Relaxed structures: CaSiO3

Hydrostatic pressure was applied to CaSiO3. The atoms and the lattice relaxed at each pressure.

CaSiO3 (Pm-3m), relaxed in N12 (VASP):
{"group": "Pm-3m", "cell": {"a": 3.546}, "sites": [["Ca", "1a", 0, 0, 0], ["O", "3c", 0, 0.5, 0.5], ["Si", "1b", 0.5, 0.5, 0.5]]}

CaSiO3 (Pm-3m), relaxed in LDA (ABINIT):
{"group": "Pm-3m", "cell": {"a": 3.529}, "sites": [["Ca", "1a", 0, 0, 0], ["O", "3c", 0, 0.5, 0.5], ["Si", "1b", 0.5, 0.5, 0.5]]}

CaSiO3 (Pm-3m), at 3 GPa, relaxed in HSE06 (VASP):
{"group": "Pm-3m", "cell": {"a": 3.556}, "sites": [["Ca", "1a", 0, 0, 0], ["O", "3c", 0, 0.5, 0.5], ["Si", "1b", 0.5, 0.5, 0.5]]}

CaSiO3 (Pm-3m), at 3 GPa, relaxed in PBEsol (VASP):
{"group": "Pm-3m", "cell": {"a": 3.56}, "sites": [["Ca", "1a", 0, 0, 0], ["O", "3c", 0, 0.5, 0.5], ["Si", "1b", 0.5, 0.5, 0.5]]}

CaSiO3 (Pm-3m), at 3 GPa, relaxed in r2SCAN (VASP):
{"group": "Pm-3m", "cell": {"a": 3.561}, "sites": [["Ca", "1a", 0, 0, 0], ["O", "3c", 0, 0.5, 0.5], ["Si", "1b", 0.5, 0.5, 0.5]]}

CaSiO3 (Pm-3m), at 3 GPa, relaxed in N12 (VASP):
{"group": "Pm-3m", "cell": {"a": 3.532}, "sites": [["Ca", "1a", 0, 0, 0], ["O", "3c", 0, 0.5, 0.5], ["Si", "1b", 0.5, 0.5, 0.5]]}

CaSiO3 (Pm-3m), at 3 GPa, relaxed in LDA (ABINIT):
{"group": "Pm-3m", "cell": {"a": 3.516}, "sites": [["Ca", "1a", 0, 0, 0], ["O", "3c", 0, 0.5, 0.5], ["Si", "1b", 0.5, 0.5, 0.5]]}

CaSiO3 (Pm-3m), at 3 GPa, relaxed in AM05 (SIESTA):
{"group": "Pm-3m", "cell": {"a": 3.569}, "sites": [["Ca", "1a", 0, 0, 0], ["O", "3c", 0, 0.5, 0.5], ["Si", "1b", 0.5, 0.5, 0.5]]}

CaSiO3 (Pm-3m), at 6 GPa, relaxed in HSE06 (VASP):
{"group": "Pm-3m", "cell": {"a": 3.542}, "sites": [["Ca", "1a", 0, 0, 0], ["O", "3c", 0, 0.5, 0.5], ["Si", "1b", 0.5, 0.5, 0.5]]}

CaSiO3 (Pm-3m), at 6 GPa, relaxed in PBEsol (VASP):
{"group": "Pm-3m", "cell": {"a": 3.546}, "sites": [["Ca", "1a", 0, 0, 0], ["O", "3c", 0, 0.5, 0.5], ["Si", "1b", 0.5, 0.5, 0.5]]}

CaSiO3 (Pm-3m), at 6 GPa, relaxed in r2SCAN (VASP):
{"group": "Pm-3m", "cell": {"a": 3.547}, "sites": [["Ca", "1a", 0, 0, 0], ["O", "3c", 0, 0.5, 0.5], ["Si", "1b", 0.5, 0.5, 0.5]]}

CaSiO3 (Pm-3m), at 6 GPa, relaxed in N12 (VASP):
{"group": "Pm-3m", "cell": {"a": 3.518}, "sites": [["Ca", "1a", 0, 0, 0], ["O", "3c", 0, 0.5, 0.5], ["Si", "1b", 0.5, 0.5, 0.5]]}

CaSiO3 (Pm-3m), at 6 GPa, relaxed in LDA (ABINIT):
{"group": "Pm-3m", "cell": {"a": 3.503}, "sites": [["Ca", "1a", 0, 0, 0], ["O", "3c", 0, 0.5, 0.5], ["Si", "1b", 0.5, 0.5, 0.5]]}

CaSiO3 (Pm-3m), at 6 GPa, relaxed in AM05 (SIESTA):
{"group": "Pm-3m", "cell": {"a": 3.555}, "sites": [["Ca", "1a", 0, 0, 0], ["O", "3c", 0, 0.5, 0.5], ["Si", "1b", 0.5, 0.5, 0.5]]}

CaSiO3 (Pm-3m), at 9 GPa, relaxed in HSE06 (VASP):
{"group": "Pm-3m", "cell": {"a": 3.529}, "sites": [["Ca", "1a", 0, 0, 0], ["O", "3c", 0, 0.5, 0.5], ["Si", "1b", 0.5, 0.5, 0.5]]}

CaSiO3 (Pm-3m), at 9 GPa, relaxed in PBEsol (VASP):
{"group": "Pm-3m", "cell": {"a": 3.532}, "sites": [["Ca", "1a", 0, 0, 0], ["O", "3c", 0, 0.5, 0.5], ["Si", "1b", 0.5, 0.5, 0.5]]}

CaSiO3 (Pm-3m), at 9 GPa, relaxed in r2SCAN (VASP):
{"group": "Pm-3m", "cell": {"a": 3.535}, "sites": [["Ca", "1a", 0, 0, 0], ["O", "3c", 0, 0.5, 0.5], ["Si", "1b", 0.5, 0.5, 0.5]]}

CaSiO3 (Pm-3m), at 9 GPa, relaxed in N12 (VASP):
{"group": "Pm-3m", "cell": {"a": 3.505}, "sites": [["Ca", "1a", 0, 0, 0], ["O", "3c", 0, 0.5, 0.5], ["Si", "1b", 0.5, 0.5, 0.5]]}

CaSiO3 (Pm-3m), at 9 GPa, relaxed in LDA (ABINIT):
{"group": "Pm-3m", "cell": {"a": 3.49}, "sites": [["Ca", "1a", 0, 0, 0], ["O", "3c", 0, 0.5, 0.5], ["Si", "1b", 0.5, 0.5, 0.5]]}

CaSiO3 (Pm-3m), at 9 GPa, relaxed in AM05 (SIESTA):
{"group": "Pm-3m", "cell": {"a": 3.54}, "sites": [["Ca", "1a", 0, 0, 0], ["O", "3c", 0, 0.5, 0.5], ["Si", "1b", 0.5, 0.5, 0.5]]}
